Relaxed structures: MgBi2O6

In MgBi2O6, one Mg atom in 4 was replaced by Ga or Au. All runs used one cell of 36 atoms, in which the atoms and the lattice relaxed.

Ga substituting for Mg in MgBi2O6 (P42/mnm), 1 in 4, relaxed in r2SCAN:
{"group": "Immm", "cell": {"a": 6.839, "b": 6.862, "c": 19.597}, "sites": [["Bi", "4i", 0, 0, 0.1667], ["Bi", "4i", 0, 0, 0.3335], ["Bi", "4j", 0, 0.5, 0.0824], ["Bi", "4j", 0, 0.5, 0.4157], ["Ga", "2a", 0, 0, 0], ["Mg", "2c", 0, 0, 0.5], ["Mg", "4j", 0, 0.5, 0.2494], ["O", "4e", 0.203, 0.5, 0.5], ["O", "4f", 0.198, 0.5, 0], ["O", "8l", 0, 0.1869, 0.0787], ["O", "8l", 0, 0.1933, 0.4173], ["O", "8l", 0, 0.197, 0.2498], ["O", "8m", 0.1912, 0.5, 0.1661], ["O", "8m", 0.1938, 0.5, 0.3323]]}

Ga substituting for Mg in MgBi2O6 (P42/mnm), 1 in 4, relaxed in PBEsol:
{"group": "Immm", "cell": {"a": 6.847, "b": 6.872, "c": 19.661}, "sites": [["Bi", "4i", 0, 0, 0.1667], ["Bi", "4i", 0, 0, 0.3334], ["Bi", "4j", 0, 0.5, 0.0824], ["Bi", "4j", 0, 0.5, 0.4158], ["Ga", "2a", 0, 0, 0], ["Mg", "2c", 0, 0, 0.5], ["Mg", "4j", 0, 0.5, 0.2493], ["O", "4e", 0.2031, 0.5, 0.5], ["O", "4f", 0.1985, 0.5, 0], ["O", "8l", 0, 0.1865, 0.0786], ["O", "8l", 0, 0.1926, 0.4176], ["O", "8l", 0, 0.1973, 0.2497], ["O", "8m", 0.1905, 0.5, 0.1663], ["O", "8m", 0.193, 0.5, 0.332]]}

Ga substituting for Mg in MgBi2O6 (P42/mnm), 1 in 4, relaxed in r2SCAN+rVV10:
{"group": "Immm", "cell": {"a": 6.811, "b": 6.833, "c": 19.576}, "sites": [["Bi", "4i", 0, 0, 0.1669], ["Bi", "4i", 0, 0, 0.3334], ["Bi", "4j", 0, 0.5, 0.0824], ["Bi", "4j", 0, 0.5, 0.4158], ["Ga", "2a", 0, 0, 0], ["Mg", "2c", 0, 0, 0.5], ["Mg", "4j", 0, 0.5, 0.2494], ["O", "4e", 0.2036, 0.5, 0.5], ["O", "4f", 0.1985, 0.5, 0], ["O", "8l", 0, 0.187, 0.0788], ["O", "8l", 0, 0.1932, 0.4175], ["O", "8l", 0, 0.1976, 0.2498], ["O", "8m", 0.1911, 0.5, 0.1662], ["O", "8m", 0.1937, 0.5, 0.3322]]}

Au substituting for Mg in MgBi2O6 (P42/mnm), 1 in 4, spin-polarized, relaxed in r2SCAN:
{"group": "Immm", "cell": {"a": 6.853, "b": 6.918, "c": 19.872}, "sites": [["Au", "2a", 0, 0, 0], ["Bi", "4i", 0, 0, 0.171], ["Bi", "4i", 0, 0, 0.3347], ["Bi", "4j", 0, 0.5, 0.0832], ["Bi", "4j", 0, 0.5, 0.4133], ["Mg", "2c", 0, 0, 0.5], ["Mg", "4j", 0, 0.5, 0.2488], ["O", "4e", 0.1972, 0.5, 0.5], ["O", "4f", 0.1958, 0.5, 0], ["O", "8l", 0, 0.1909, 0.0853], ["O", "8l", 0, 0.1924, 0.417], ["O", "8l", 0, 0.1966, 0.2517], ["O", "8m", 0.1918, 0.5, 0.1667], ["O", "8m", 0.1935, 0.5, 0.3305]]}

Au substituting for Mg in MgBi2O6 (P42/mnm), 1 in 4, spin-polarized, relaxed in PBEsol (doubtful):
{"group": "Immm", "cell": {"a": 6.866, "b": 6.928, "c": 19.923}, "sites": [["Au", "2a", 0, 0, 0], ["Bi", "4i", 0, 0, 0.1707], ["Bi", "4i", 0, 0, 0.3344], ["Bi", "4j", 0, 0.5, 0.0825], ["Bi", "4j", 0, 0.5, 0.4133], ["Mg", "2c", 0, 0, 0.5], ["Mg", "4j", 0, 0.5, 0.2486], ["O", "4e", 0.198, 0.5, 0.5], ["O", "4f", 0.1978, 0.5, 0], ["O", "8l", 0, 0.1875, 0.0825], ["O", "8l", 0, 0.192, 0.4171], ["O", "8l", 0, 0.1973, 0.2511], ["O", "8m", 0.1914, 0.5, 0.1667], ["O", "8m", 0.1928, 0.5, 0.3303]]}

Au substituting for Mg in MgBi2O6 (P42/mnm), 1 in 4, spin-polarized, relaxed in r2SCAN+rVV10:
{"group": "Immm", "cell": {"a": 6.825, "b": 6.886, "c": 19.852}, "sites": [["Au", "2a", 0, 0, 0], ["Bi", "4i", 0, 0, 0.1712], ["Bi", "4i", 0, 0, 0.3346], ["Bi", "4j", 0, 0.5, 0.0831], ["Bi", "4j", 0, 0.5, 0.4133], ["Mg", "2c", 0, 0, 0.5], ["Mg", "4j", 0, 0.5, 0.2488], ["O", "4e", 0.1974, 0.5, 0.5], ["O", "4f", 0.1964, 0.5, 0], ["O", "8l", 0, 0.1908, 0.0853], ["O", "8l", 0, 0.1923, 0.4171], ["O", "8l", 0, 0.1973, 0.2517], ["O", "8m", 0.1917, 0.5, 0.1668], ["O", "8m", 0.1933, 0.5, 0.3305]]}
